Relaxed structures: Sn

Biaxial strain was applied to pure Sn in the (001) plane. Positive strain is tensile. The atoms and the rest of the lattice relaxed, so that the only stress is the imposed one.

Sn (Fd-3m), relaxed in PBEsol+D3(BJ) (GPAW):
{"group": "Fd-3m", "origin": 2, "cell": {"a": 6.459}, "sites": [["Sn", "8b", 0.125, 0.125, 0.625]]}

Sn (Fd-3m), relaxed in r2SCAN+D3(BJ) (VASP):
{"group": "Fd-3m", "origin": 2, "cell": {"a": 6.533}, "sites": [["Sn", "8b", 0.125, 0.125, 0.625]]}

Sn (Fd-3m), +1.5% biaxial strain in the (001) plane, relaxed in r2SCAN (VASP):
{"group": "I4_1/amd", "origin": 2, "cell": {"a": 4.714, "c": 6.475}, "sites": [["Sn", "4a", 0, 0.25, 0.875]]}

Sn (Fd-3m), +1.5% biaxial strain in the (001) plane, relaxed in PBEsol+D3(BJ) (GPAW):
{"group": "I4_1/amd", "origin": 2, "cell": {"a": 4.635, "c": 6.355}, "sites": [["Sn", "4a", 0, 0.25, 0.875]]}

Sn (Fd-3m), +1.5% biaxial strain in the (001) plane, relaxed in r2SCAN+D3(BJ) (VASP):
{"group": "I4_1/amd", "origin": 2, "cell": {"a": 4.689, "c": 6.439}, "sites": [["Sn", "4a", 0, 0.25, 0.875]]}

Sn (Fd-3m), +3% biaxial strain in the (001) plane, relaxed in r2SCAN (VASP):
{"group": "I4_1/amd", "origin": 2, "cell": {"a": 4.784, "c": 6.381}, "sites": [["Sn", "4a", 0, 0.25, 0.875]]}

Sn (Fd-3m), +3% biaxial strain in the (001) plane, relaxed in PBEsol+D3(BJ) (GPAW):
{"group": "I4_1/amd", "origin": 2, "cell": {"a": 4.704, "c": 6.248}, "sites": [["Sn", "4a", 0, 0.25, 0.875]]}

Sn (Fd-3m), +3% biaxial strain in the (001) plane, relaxed in r2SCAN+D3(BJ) (VASP):
{"group": "I4_1/amd", "origin": 2, "cell": {"a": 4.759, "c": 6.344}, "sites": [["Sn", "4a", 0, 0.25, 0.875]]}

Sn (Fd-3m), +4.5% biaxial strain in the (001) plane, relaxed in r2SCAN (VASP):
{"group": "I4_1/amd", "origin": 2, "cell": {"a": 4.853, "c": 6.284}, "sites": [["Sn", "4a", 0, 0.25, 0.875]]}

Sn (Fd-3m), +4.5% biaxial strain in the (001) plane, relaxed in PBEsol (VASP):
{"group": "I4_1/amd", "origin": 2, "cell": {"a": 4.832, "c": 6.229}, "sites": [["Sn", "4a", 0, 0.25, 0.875]]}

Sn (Fd-3m), +4.5% biaxial strain in the (001) plane, relaxed in PBEsol+D3(BJ) (GPAW):
{"group": "I4_1/amd", "origin": 2, "cell": {"a": 4.772, "c": 6.136}, "sites": [["Sn", "4a", 0, 0.25, 0.875]]}

Sn (Fd-3m), +4.5% biaxial strain in the (001) plane, relaxed in r2SCAN+D3(BJ) (VASP):
{"group": "I4_1/amd", "origin": 2, "cell": {"a": 4.828, "c": 6.244}, "sites": [["Sn", "4a", 0, 0.25, 0.875]]}

Sn (Fd-3m), +4.5% biaxial strain in the (001) plane, other dimensions held, relaxed in r2SCAN (VASP):
{"group": "I4_1/amd", "origin": 2, "cell": {"a": 4.853, "c": 6.568}, "sites": [["Sn", "4a", 0, 0.25, 0.875]]}

Sn (Fd-3m), +4.5% biaxial strain in the (001) plane, other dimensions held, relaxed in PBEsol (VASP):
{"group": "I4_1/amd", "origin": 2, "cell": {"a": 4.832, "c": 6.54}, "sites": [["Sn", "4a", 0, 0.25, 0.875]]}

Sn (Fd-3m), +4.5% biaxial strain in the (001) plane, other dimensions held, relaxed in PBEsol+D3(BJ) (GPAW):
{"group": "I4_1/amd", "origin": 2, "cell": {"a": 4.772, "c": 6.458}, "sites": [["Sn", "4a", 0, 0.25, 0.875]]}

Sn (Fd-3m), +4.5% biaxial strain in the (001) plane, other dimensions held, relaxed in r2SCAN+D3(BJ) (VASP):
{"group": "I4_1/amd", "origin": 2, "cell": {"a": 4.828, "c": 6.534}, "sites": [["Sn", "4a", 0, 0.25, 0.875]]}
